Computed properties of ScAlTa2O8 (P2/m)

The starting structure is that of AlTaO4 (Cmmm), with 1/2 of the Al replaced by Sc in one ordered arrangement.

How was it computed?
We optimised the atoms and lattice with plane-wave r2SCAN in our DFT code, keeping the symmetry. We then ran the hybrid HSE06 (VASP) on the result.

Computing times, on virtual CPUs of a shared AMD EPYC server
Method | k-points | One run
r2SCAN (our DFT code) | 5×8×3 | 47 s on 1 CPU
r2SCAN+rVV10 (our DFT code) | 5×8×3 | 24 s on 1 CPU
HSE06 (VASP) | 3×4×2 | not given
RS-DDH (VASP) | 3×4×2 | not given
One run is the wall time to compute the 12-atom cell from scratch, at fixed geometry with those k-points, plus any analysis of its bands, orbitals and charges, which differs between methods. One run of RS-DDH (VASP) leaves out the run for its permittivity.

For the thermal conductivity, force constants were fitted to randomly displaced supercells, with k-meshes of their own, for the phonons' Boltzmann equation with three-phonon, four-phonon and isotope scattering. The crystal is perfect, ordered and at its 0 K volume, and conduction and scattering by electrons are left out. With r2SCAN or PBEsol, half of about 90 measured crystals came within a fifth and nine in ten within a factor of 2, not counting the softest and most anharmonic, for which no value is given. Heat that tunnels between modes is added, by Wigner's formula. A random alloy can conduct several times less than an ordered one, and tens of times less if its masses differ widely.

Where are the atoms?
Monoclinic, P2/m (No. 10), with a = 4.635 Å, b = 3.061 Å, c = 9.366 Å, β = 91.1°
O 2m (0.711, 0, 0.106), 2n (0.188, 1/2, 0.168), 2m (0.309, 0, 0.407), 2n (0.206, 1/2, 0.641)
Al 1h (1/2, 1/2, 1/2)
Sc 1e (1/2, 1/2, 0)
Ta 2m (0.002, 0, 0.737)

What does the calculation predict?
Property | Method and value
Band gap (eV) | r2SCAN gives 2.80, HSE06 gives 3.83
Formation energy (eV/atom) | r2SCAN gives −3.284
Volume per atom (Å³) | r2SCAN gives 11.07
Mean lattice thermal conductivity at 300 K (W/(m K)) | r2SCAN gives 11.69

In r2SCAN the gap is direct; the valence edge is mainly O p; the conduction edge is mainly Ta d. In VASP, PBEsol gives a mean lattice thermal conductivity at 300 K of 11.07 W/(m K) (while in our DFT code it gives 10.12 W/(m K)). TASK in the program GPAW has no result, as it didn't converge within the allowed steps.

What is known of its stability?
At 0 K, r2SCAN finds no imaginary vibration at the zone centre, though the machine-learned potential PET-OMAD-S finds a vibration that is very soft or unstable.